LaZnSbN (R3m)

This crystal was built from LaZnAsN (R3m) by replacing As by Sb.

Method
r2SCAN: meta-GGA DFT (our DFT code), gave the structure
HSE06: hybrid DFT (our DFT code), relaxed for itself

Computing times, on virtual CPUs of a shared AMD EPYC server
Method | k-points | One run
r2SCAN (our DFT code) | 11×11×11 | 74 s on 1 CPU
r2SCAN+D3(BJ)-ATM+SOC (our DFT code) | 11×11×11 | 3.6 min on 2 CPUs
HSE06 (our DFT code) | 9×9×9 | 41 s on 6 CPUs
HSEsol+SOC (our DFT code) | 9×9×9 | 2.4 min on 16 CPUs
One run is the wall time to compute the 4-atom cell from scratch, at fixed geometry with those k-points, plus any analysis of its bands, orbitals and charges, which differs between methods.

The plasma energy is the unscreened one, from the bands' slopes on the Fermi surface, which was sampled on a fine grid of its own, and not on the k-mesh. It is not the plasmon's energy, which is shifted by transitions between bands. Among metals that have been measured, Drude fits to optical data mostly come within 10% of such values for simple and noble metals. They are up to about 40% lower for transition metals and their compounds, and lower still for strongly correlated ones. The mean over directions is a root mean square, and can be far from the value in any one direction: here the values in the basal plane and along c differ by a factor of up to 4.5. The product ρλ of resistivity and mean free path follows from the Fermi surface alone, which was sampled on a fine grid of its own, and not on the k-mesh. It assumes one mean free path λ for all electrons, and gives neither ρ nor λ by itself. The smaller it is, the less resistivity a thin film's or wire's surfaces add. As a guide to real films it is rough: among metals that have been measured, fits to resistivity against thickness match it for some, and are larger for most, at times tenfold. The mean over directions is a harmonic one, and can be far from the value in any one direction: here the values in the basal plane and along c differ more than tenfold. HSE06 tends to make a metal's bands too wide and its moments too large, so a GGA is often nearer to measurement.

Structure
Trigonal, R3m (No. 160, hexagonal axes), with a = 4.028 Å, c = 19.720 Å
N 3a (0, 0, 0.2997)
Zn 3a (0, 0, 0.2031)
Sb 3a (0, 0, 0.8011)
La 3a (0, 0, 0.9955)

Stability
At 0 K, PBEsol in our DFT code finds an imaginary vibration in a supercell of 256 atoms, which may only come from too few k-points, though HSE06 finds no imaginary vibration at the zone centre.

Properties
Property | Method and value
Formation energy (eV/atom) | r2SCAN gives −0.851, HSE06 gives −0.761
Volume per atom (Å³) | r2SCAN gives 23.09, HSE06 gives 23.13
Drude plasma energy (mean over directions), in eV | r2SCAN gives 3.97
Resistivity times mean free path, ρλ (mean over directions), in 10⁻¹⁶ Ω m² | r2SCAN gives 20.9

It has no band gap in r2SCAN. It has none in HSE06 or HSEsol+SOC either. BLYP in the program VASP disagrees on the volume per atom, giving 24.80 Å³.